Computed properties of AlInGa6Te4Se4 (P1)

AlInGa6Te4Se4 was built from InGa3Te2Se2 (Cm; itself made from GaSe by substitution) by replacing 50% of the In by Al in an ordered pattern.

The geometry is from HSE06+D3 (VASP, 450 eV cutoff). Values from r2SCAN+D3(BJ) (VASP) and the machine-learned potential MACE-MPA-0+D3(BJ) follow a separate relaxation.

Computing times, on virtual CPUs of a shared AMD EPYC server
Method | k-points | One run
HSE06+D3 (VASP) | 2×2×2 | 10 min on 16 CPUs
r2SCAN+D3(BJ) (VASP) | 4×4×3 | 3.7 min on 12 CPUs
TM (VASP) | 4×4×3 | 5.2 min on 8 CPUs
B3LYP (VASP) | 2×2×2 | 5.7 min on 16 CPUs
MACE-MPA-0+D3(BJ) | n/a | under 1 s on 1 CPU
One run is the wall time to compute the 16-atom cell from scratch, at fixed geometry with those k-points, plus any analysis of its bands, orbitals and charges, which differs between methods. Semilocal runs correct the energies, forces and stresses of HSE06+D3 (VASP) for a coarse k-mesh, and a single run's time leaves them out.

Spin-orbit coupling is left out of the properties listed below, though the crystal holds Te. HSE06+D3 (VASP): In tests on layered crystals, this functional mostly had a layer's own lattice within 1%, but put the layers 2 to 3% too far apart. The HSE06+D3 k-mesh is coarse, which can put its gap about 0.05 eV off.

Triclinic, P1 (No. 1), with a = 7.902 Å, b = 7.906 Å, c = 8.803 Å, α = 90.0°, β = 103.0°, γ = 120.0°
Ga (0.957, 0.975, 0.861), (0.447, 0.974, 0.861), (0.558, 0.530, 0.173), (0.051, 0.528, 0.145), (0.548, 0.023, 0.151), (0.051, 0.023, 0.151)
Se (0.934, 0.717, 0.285), (0.426, 0.717, 0.286), (0.426, 0.209, 0.285), (0.925, 0.213, 0.272)
Al (0.953, 0.480, 0.850)
In (0.455, 0.477, 0.870)
Te (0.740, 0.622, 0.696), (0.229, 0.621, 0.695), (0.736, 0.116, 0.712), (0.227, 0.106, 0.697)

At 0 K, MACE-MPA-0+D3(BJ) finds no imaginary vibration at the zone centre.

Property | HSE06+D3 | r2SCAN+D3(BJ) | MACE-MPA-0+D3(BJ)
Band gap (eV) | 1.23 | 0.76 | n/a
Formation energy (eV/atom) | n/a | −0.506 | −0.426
Volume per atom (Å³) | 28.74 | 28.16 | 27.87
Bulk modulus (GPa) | n/a | n/a | 29

In HSE06+D3 the valence edge is mainly Se p and Te p. Rev-vdW-DF2 in the program VASP disagrees on the band gap, giving 0.21 eV. LDA in the program GPAW disagrees on the band gap, giving 0.40 eV.